Crystal record: YZn2GaAl (Imm2)

This crystal was modelled from LaZn2GaAl (Imm2) by replacing La by Y.

We optimised the atoms and lattice with plane-wave r2SCAN in our DFT code, keeping the symmetry. For comparison we relaxed it with PBEsol (our DFT code).

Computing times, on virtual CPUs of a shared AMD EPYC server
Method | k-points | One run
r2SCAN (our DFT code) | 8×8×8 | 56 s on 1 CPU
PBEsol (our DFT code) | 8×8×8 | 35 s on 1 CPU
MS2 (GPAW) | 8×8×8 | not given
rMS-RPBEl (VASP) | 8×8×8 | not given
HSE06 (our DFT code) | 7×7×7 | 1.7 min on 2 CPUs
HSE12+SOC (our DFT code) | 7×7×7 | 4 min on 8 CPUs
One run is the wall time to compute the 5-atom cell from scratch, at fixed geometry with those k-points, plus any analysis of its bands, orbitals and charges, which differs between methods.

The plasma energy is the unscreened one, from the bands' slopes on the Fermi surface, which was sampled on a fine grid of its own, and not on the k-mesh. It is not the plasmon's energy, which is shifted by transitions between bands. Among metals that have been measured, Drude fits to optical data mostly come within 10% of such values for simple and noble metals. They are up to about 40% lower for transition metals and their compounds, and lower still for strongly correlated ones. The mean over directions is a root mean square. The resistivity is only the part that phonons cause in a perfect, ordered crystal, by the Boltzmann equation with harmonic phonons and no thermal expansion. In tests, half of 74 compounds measured 1.1 to 2 times r2SCAN's value, or 1.2 to 2.1 times PBEsol's, in part from their defects. A quarter measured more, carbides often several times as much, and a few about a third less than was computed. The mean over directions is the inverse of the mean conductivity, and is near a polycrystal's value.

data_YZn2GaAl
_symmetry_space_group_name_H-M 'Imm2'
_symmetry_Int_Tables_number 44
_cell_length_a 4.054
_cell_length_b 4.072
_cell_length_c 10.904
_cell_angle_alpha 90
_cell_angle_beta 90
_cell_angle_gamma 90
loop_
_atom_site_label
_atom_site_fract_x
_atom_site_fract_y
_atom_site_fract_z
Al1 0.5 0 0.251
Zn1 0 0 0.6152
Zn2 0 0.5 0.2524
Ga1 0 0 0.3957
Y1 0 0 0

Formation energy (eV/atom): r2SCAN gives −0.503, PBEsol gives −0.463
Volume per atom (Å³): r2SCAN gives 18.00, PBEsol gives 17.64
Resistivity from phonons at 300 K (mean over directions), in μΩ cm: r2SCAN gives 12.6, PBEsol gives 12.0
Drude plasma energy (mean over directions), in eV: r2SCAN gives 4.42, PBEsol gives 4.35

It has no band gap in r2SCAN. It has none in HSE06 or HSE12+SOC either.

At 0 K, r2SCAN finds no imaginary vibration in a supercell of 135 atoms.